Relaxed structures: Pd3Au2In2Sn

The amount of Pt in Pd3Au2In2Sn was varied, by putting it in place of one Pd atom (next to 4 Au, 4 In and 3 Pd) in cells of 32 and 16 atoms. In each cell the atoms and the lattice relaxed.

Pd3Au2In2Sn (R3m), relaxed in r2SCAN:
{"group": "R3m", "cell": {"a": 4.419, "c": 27.302}, "sites": [["Au", "3a", 0, 0, 0.2473], ["Au", "3a", 0, 0, 0.7578], ["In", "3a", 0, 0, 0.5028], ["In", "3a", 0, 0, 0.9596], ["Pd", "3a", 0, 0, 0.1391], ["Pd", "3a", 0, 0, 0.6566], ["Pd", "3a", 0, 0, 0.8619], ["Sn", "3a", 0, 0, 0.3748]]}

Pt substituting for Pd (next to 4 Au, 4 In and 3 Pd) in Pd3Au2In2Sn (R3m), 8.33% Pt, relaxed in r2SCAN (doubtful: differences from other cells or methods may come from unequal k-meshes, smearings or other settings):
{"group": "R3m", "cell": {"a": 8.842, "c": 27.328}, "sites": [["Au", "3a", 0, 0, 0.2461], ["Au", "3a", 0, 0, 0.7553], ["Au", "9b", 0.0001, 0.5001, 0.7585], ["Au", "9b", 0.0026, 0.5013, 0.2483], ["In", "3a", 0, 0, 0.4971], ["In", "3a", 0, 0, 0.9585], ["In", "9b", 0.0039, 0.5019, 0.9599], ["In", "9b", 0.1682, 0.3364, 0.838], ["Pd", "3a", 0, 0, 0.1399], ["Pd", "3a", 0, 0, 0.6531], ["Pd", "9b", 0.0018, 0.5009, 0.6577], ["Pd", "9b", 0.1689, 0.3379, 0.4724], ["Pd", "9b", 0.1697, 0.3395, 0.1955], ["Pt", "3a", 0, 0, 0.8606], ["Sn", "3a", 0, 0, 0.3736], ["Sn", "9b", 0.1669, 0.3338, 0.7083]]}

Pt substituting for Pd (next to 4 Au, 4 In and 3 Pd) in Pd3Au2In2Sn (R3m), 8.33% Pt, relaxed in PBEsol (doubtful: differences from other cells or methods may come from unequal k-meshes, smearings or other settings):
{"group": "R3m", "cell": {"a": 8.825, "c": 26.696}, "sites": [["Au", "3a", 0, 0, 0.2449], ["Au", "3a", 0, 0, 0.7523], ["Au", "9b", 0.1669, 0.3337, 0.5755], ["Au", "9b", 0.1674, 0.3348, 0.0848], ["In", "3a", 0, 0, 0.0405], ["In", "3a", 0, 0, 0.4979], ["In", "9b", 0.0025, 0.5013, 0.4953], ["In", "9b", 0.168, 0.3359, 0.3723], ["Pd", "3a", 0, 0, 0.3487], ["Pd", "3a", 0, 0, 0.8609], ["Pd", "9b", 0.0015, 0.5008, 0.8615], ["Pd", "9b", 0.0026, 0.5013, 0.138], ["Pd", "9b", 0.1673, 0.3346, 0.6784], ["Pt", "3a", 0, 0, 0.14], ["Sn", "3a", 0, 0, 0.624], ["Sn", "9b", 0.001, 0.5005, 0.6244]]}

Pt substituting for Pd (next to 4 Au, 4 In and 3 Pd) in Pd3Au2In2Sn (R3m), 16.7% Pt, relaxed in r2SCAN (doubtful: differences from other cells or methods may come from unequal k-meshes, smearings or other settings):
16
Lattice="2.2132 -3.8334 0 -4.4265 0 0 0 -2.5556 -18.1976" pbc="T T T"
Pd -2.213 -3.833 -17.934
In 0 -2.556 -17.093
Au 0 -5.111 -15.882
Pt 0 -2.556 -14.416
In -2.213 -3.833 -13.729
Pd 0 -5.111 -12.878
Au 0 -2.556 -11.565
Sn -2.213 -3.833 -10.221
Pd 0 -2.556 -8.811
In -2.213 -1.278 -7.997
Au -2.213 -3.833 -6.756
Pd -2.213 -1.278 -5.332
In 0 -2.556 -4.625
Pd -2.213 -3.833 -3.813
Au -2.213 -1.278 -2.5
Sn 0 -2.556 -1.128

Pt substituting for Pd (next to 4 Au, 4 In and 3 Pd) in Pd3Au2In2Sn (R3m), 16.7% Pt, relaxed in PBEsol (doubtful: differences from other cells or methods may come from unequal k-meshes, smearings or other settings):
16
Lattice="2.2097 -3.8272 0 -4.4193 0 0 0 -2.5515 -17.7627" pbc="T T T"
Pd -2.21 -3.827 -17.437
In 0 -2.551 -16.721
Au 0 -5.103 -15.514
Pt 0 -2.551 -14.063
In -2.21 -3.827 -13.426
Pd 0 -5.103 -12.554
Au 0 -2.551 -11.27
Sn -2.21 -3.827 -10.003
Pd 0 -2.552 -8.525
In -2.21 -1.276 -7.837
Au -2.21 -3.827 -6.61
Pd -2.21 -1.276 -5.199
In 0 -2.551 -4.557
Pd -2.21 -3.827 -3.703
Au -2.21 -1.276 -2.427
Sn 0 -2.551 -1.139
